Orthorhombic FeMg5Cd from first principles

This crystal was modelled from FeAl6 (Cmcm) by replacing 16.7% of the Al by Cd in an ordered pattern, then replacing Al by Ga, then replacing Ga by Mg.

How was it computed?
The geometry is from PBEsol (VASP, 450 eV cutoff) under symmetry constraints. Single-point runs followed with GAM (VASP). Values from the machine-learned potential SevenNet-l3i5 follow a separate relaxation.

Computing times, on virtual CPUs of a shared Intel Xeon server
Method | k-points | One run
PBEsol (VASP) | 6×6×3 | not given
GAM (VASP) | 6×6×3 | not given
SevenNet-l3i5 | n/a | under 1 s on 1 CPU
PBEsol+DMFT (w2dynamics) | 6×6×4 | 12 min on 8 CPUs
One run is the wall time to compute the 14-atom cell from scratch, at fixed geometry with those k-points, plus any analysis of its bands, orbitals and charges, which differs between methods. DMFT's k-points and times are for primitive cells, which can have fewer atoms, and one run covers its bands and all the iterations of its loop.

GAM is a nonseparable gradient functional of the Minnesota family, made for molecules, including those with transition metals. Bulk FeMg5Cd was computed with parallel spins. At its relaxed geometry under PBEsol, one antiparallel start ends about 40 meV per magnetic atom lower, so the moment, gap and stability given are not the ground state's.

What does the calculation predict?
Property | Method and value
Formation energy (eV/atom) | PBEsol gives 0.138, SevenNet-l3i5 gives 0.122
Spin moment per atom (μB) | PBEsol gives 0.25, GAM gives 0.32
Volume per atom (Å³) | PBEsol gives 19.94, SevenNet-l3i5 gives 20.39
Bulk modulus (GPa) | SevenNet-l3i5 gives 43

It has no band gap in PBEsol, and the states at the Fermi level are mainly Fe d. Dynamical mean-field theory (PBEsol+DMFT in w2dynamics; U = 6.6 eV and J = 0.82 eV on Fe d) describes the paramagnet at 600 K. Such results depend on U and J. The paramagnet is a metal whose quasiparticles are damped, so its mass enhancement is rough. It has a mass enhancement of 2.6 and unscreened d moments of up to 1.5 μB.

What is known of its stability?
At 0 K, SevenNet-l3i5 finds it unstable, with imaginary vibration in a supercell of 56 atoms (down to 45i cm⁻¹). In PBEsol it is unstable against its elements.

Where are the atoms?
The crystal is orthorhombic (Ama2). Its primitive cell in POSCAR format:
FeMg5Cd
1.0
4.1671 -3.7073 0
4.1671 3.7073 0
0 0 9.0333
Mg Cd Fe
10 2 2
Direct
0.1749 0.1749 0
0.8177 0.8177 0
0.8177 0.8177 0.5
0.1749 0.1749 0.5
0.6688 0.3272 0.0845
0.3272 0.6688 0.9155
0.3272 0.6688 0.5845
0.6688 0.3272 0.4155
0.5299 0.1127 0.75
0.1127 0.5299 0.25
0.4733 0.9079 0.25
0.9079 0.4733 0.75
0.9738 0.025 0.25
0.025 0.9738 0.75